Relaxed structures: LaAs

Films of LaAs with (001) faces were cut to different thicknesses. Each has the bulk's composition, and bare surfaces. The in-plane lattice was held at the bulk's, and all atoms relaxed.

The (001) surface of LaAs (Fm-3m), 6.2 Å film, relaxed in PBE (Quantum ESPRESSO):
4
Lattice="4.382 0 0 0 4.382 0 0 0 16.0962" pbc="T T F"
As 0 0 6.524
La 2.191 2.191 6.587
La 0 0 9.509
As 2.191 2.191 9.572

The (001) surface of LaAs (Fm-3m), 6.2 Å film, relaxed in r2SCAN (VASP):
4
Lattice="4.3823 0 0 0 4.3823 0 0 0 16.0962" pbc="T T F"
As 0 0 6.532
La 2.191 2.191 6.588
La 0 0 9.509
As 2.191 2.191 9.564

The (001) surface of LaAs (Fm-3m), 9.3 Å film, relaxed in r2SCAN (VASP):
6
Lattice="4.3823 0 0 0 4.3823 0 0 0 19.1925" pbc="T T F"
As 0 0 6.525
La 2.191 2.191 6.586
La 0 0 9.596
As 2.191 2.191 9.596
La 2.191 2.191 12.606
As 0 0 12.667

The (001) surface of LaAs (Fm-3m), 12.4 Å film, relaxed in PBE (Quantum ESPRESSO):
8
Lattice="4.382 0 0 0 4.382 0 0 0 22.2887" pbc="T T F"
As 0 0 6.517
La 2.191 2.191 6.586
La 0 0 9.592
As 2.191 2.191 9.593
As 0 0 12.696
La 2.191 2.191 12.696
La 0 0 15.703
As 2.191 2.191 15.772

The (001) surface of LaAs (Fm-3m), 12.4 Å film, relaxed in r2SCAN (VASP):
8
Lattice="4.3823 0 0 0 4.3823 0 0 0 22.2887" pbc="T T F"
As 0 0 6.527
La 2.191 2.191 6.586
La 0 0 9.588
As 2.191 2.191 9.592
As 0 0 12.696
La 2.191 2.191 12.701
La 0 0 15.703
As 2.191 2.191 15.762

The (001) surface of LaAs (Fm-3m), 15.5 Å film, relaxed in PBE (Quantum ESPRESSO):
10
Lattice="4.382 0 0 0 4.382 0 0 0 25.3849" pbc="T T F"
As 0 0 6.515
La 2.191 2.191 6.586
La 0 0 9.592
As 2.191 2.191 9.591
As 0 0 12.692
La 2.191 2.191 12.692
La 0 0 15.792
As 2.191 2.191 15.794
La 2.191 2.191 18.799
As 0 0 18.869

The (001) surface of LaAs (Fm-3m), 15.5 Å film, relaxed in r2SCAN (VASP):
10
Lattice="4.3823 0 0 0 4.3823 0 0 0 25.3849" pbc="T T F"
As 0 0 6.528
La 2.191 2.191 6.585
La 0 0 9.594
As 2.191 2.191 9.593
As 0 0 12.692
La 2.191 2.191 12.692
La 0 0 15.791
As 2.191 2.191 15.792
La 2.191 2.191 18.799
As 0 0 18.857
